Relaxed structures: Ga3AlN4

One point defect at a time was put into Ga3AlN4: N vacancy (site 3 of 4); Ga vacancy (site 2 of 3); H interstitial. The perfect cell has 32 atoms. Its lattice was held, and the atoms relaxed.

A neutral N vacancy (site 3 of 4) in Ga3AlN4 (Cm), 32-atom cell, relaxed in PBEsol:
31
Lattice="-2.5722 -3.1651 4.8368 2.5722 -3.1651 -4.8368 9.0805 -3.1651 4.8304" pbc="T T T"
Al 1.752 -3.165 -3.27
N 4.51 -3.165 -1.715
N 7.255 -4.744 -1.342
Ga 0.502 -4.688 -0.829
Ga 0.502 -1.642 -0.829
Ga 3.028 -3.165 -0.439
N 9.128 -6.33 0.736
N 3.28 -4.738 0.719
N 3.28 -1.593 0.719
N 5.906 -6.33 1.12
N 0.095 -4.741 1.119
N 5.921 -3.165 1.128
N 0.095 -1.59 1.119
Al 4.971 -4.741 1.614
Al -0.85 -3.165 1.62
Ga 7.653 -6.33 2.01
Ga 1.832 -4.744 2.015
Ga 1.832 -1.586 2.015
N 7.817 -7.906 3.122
N 7.817 -4.755 3.122
N 1.974 -3.165 3.123
N 4.682 -4.751 3.495
N -1.136 -3.165 3.491
Ga 3.673 -6.33 4.04
Ga 3.689 -3.165 4.033
Ga 6.398 -7.907 4.443
Ga 6.398 -4.753 4.443
Ga 0.559 -3.165 4.445
N 6.549 -6.33 5.561
Al 2.399 -4.755 6.451
Ga 5.104 -6.33 6.856

A neutral Ga vacancy (site 2 of 3) in Ga3AlN4 (Cm), 32-atom cell, spin-polarized, relaxed in PBEsol:
31
Lattice="-2.5722 -3.1651 4.8368 2.5722 -3.1651 -4.8368 9.0805 -3.1651 4.8304" pbc="T T T"
Al 1.759 -3.165 -3.252
N 1.241 -3.165 -1.46
N 7.269 -4.749 -1.325
Ga 0.446 -4.763 -0.798
Ga 0.446 -1.567 -0.798
N 9.139 -6.33 0.716
N 3.301 -4.9 0.825
N 5.953 -6.33 1.129
N 0.086 -4.737 1.109
N 5.898 -3.165 1.119
N 0.086 -1.593 1.109
Al 4.989 -4.762 1.632
Ga 7.688 -6.33 2.009
Ga 1.817 -4.72 2.004
Ga 1.817 -1.611 2.004
N 2.071 -6.33 2.994
N 7.796 -7.92 3.113
N 7.796 -4.741 3.113
N 1.98 -3.165 3.119
N 4.697 -4.746 3.512
N -1.143 -3.165 3.477
Ga 3.678 -6.33 4.036
Ga 3.698 -3.165 4.041
Ga 6.393 -7.911 4.446
Ga 6.393 -4.75 4.446
Ga 0.558 -3.165 4.412
N 6.543 -6.33 5.559
N 0.729 -4.596 5.661
Al 8.222 -6.33 6.437
Al 2.417 -4.734 6.469
Ga 5.082 -6.33 6.836

A neutral H interstitial in Ga3AlN4 (Cm), 32-atom cell, relaxed in PBEsol:
33
Lattice="-2.5722 -3.1651 4.8368 2.5722 -3.1651 -4.8368 9.0805 -3.1651 4.8304" pbc="T T T"
N 4.521 -3.165 -1.729
N 1.416 -3.165 -1.354
N 7.248 -4.736 -1.336
Ga 3.122 -3.165 -0.395
N 9.101 -6.33 0.709
N 3.327 -4.676 0.796
N 3.327 -1.655 0.796
N 5.838 -6.33 1.069
N 0.07 -4.745 1.098
N 5.95 -3.165 1.11
N 0.07 -1.585 1.098
Al 10.785 -6.33 1.596
Al 5.009 -4.7 1.655
Ga 7.605 -6.33 1.955
Ga 1.816 -4.748 2.004
Ga 1.816 -1.582 2.004
N 7.726 -7.891 3.069
N 7.726 -4.769 3.069
N 2 -3.165 3.093
N -1.496 -3.165 3.293
N 4.676 -4.759 3.5
H -0.586 -3.164 3.814
Ga 9.416 -7.858 3.996
Ga 3.669 -6.33 4.023
Ga 9.416 -4.802 3.996
Ga 3.721 -3.165 3.982
Ga 6.363 -7.915 4.425
Ga 6.363 -4.745 4.425
Ga 0.952 -3.166 4.693
N 6.524 -6.33 5.496
Al 8.186 -6.33 6.344
Al 2.437 -4.796 6.492
Ga 5.113 -6.33 6.823
